Relaxed structures: Nb3MoS8

Sheets with different numbers of (0001) layers were taken from layered Nb3MoS8, stacked as in the bulk. Each sheet stands free in vacuum, and its atoms and in-plane lattice relaxed.

Nb3MoS8 (R3m), relaxed in PBE+D3(BJ) (VASP):
{"group": "R3m", "cell": {"a": 6.535, "c": 17.57}, "sites": [["Mo", "3a", 0, 0, 0.9993], ["Nb", "9b", 0.1689, 0.3379, 0.3329], ["S", "3a", 0, 0, 0.5752], ["S", "3a", 0, 0, 0.7565], ["S", "9b", 0.0041, 0.502, 0.5778], ["S", "9b", 0.0044, 0.5022, 0.754]]}

A sheet of Nb3MoS8 (R3m), 1 layer, relaxed in PBE+D3(BJ) (VASP):
12
Lattice="6.5583 0 0 -3.2792 5.6797 0 0 0 16.1838" pbc="T T F"
S 1.617 0.933 6.538
S 4.942 0.933 6.538
S 0 3.786 6.506
S 3.279 3.813 6.538
Mo 0 0 8.09
Nb -1.624 2.849 8.09
Nb 1.624 2.849 8.09
Nb 0 5.662 8.09
S 1.617 0.933 9.642
S 4.942 0.933 9.642
S 3.279 3.813 9.642
S 0 3.786 9.673

A sheet of Nb3MoS8 (R3m), 2 layers, relaxed in PBE+D3(BJ) (VASP):
24
Lattice="6.5458 0 0 -3.2729 5.6688 0 0 0 22.0335" pbc="T T F"
S 1.613 0.931 6.51
S 4.933 0.931 6.51
S 0 3.779 6.472
S 3.273 3.806 6.51
Mo 0 0 8.07
Nb -1.617 2.846 8.063
Nb 1.617 2.846 8.063
Nb 0 5.646 8.063
S 1.617 0.933 9.611
S 4.929 0.933 9.611
S 0 3.779 9.648
S 3.273 3.802 9.611
S 0 0 12.387
S 3.273 0.027 12.417
S 1.66 2.821 12.417
S 4.886 2.821 12.417
Nb 0 1.874 13.962
Mo 3.273 1.89 13.961
Nb -1.65 4.732 13.962
Nb 1.65 4.732 13.962
S 3.273 0.028 15.523
S 1.661 2.821 15.523
S 4.885 2.821 15.523
S 0 0 15.554
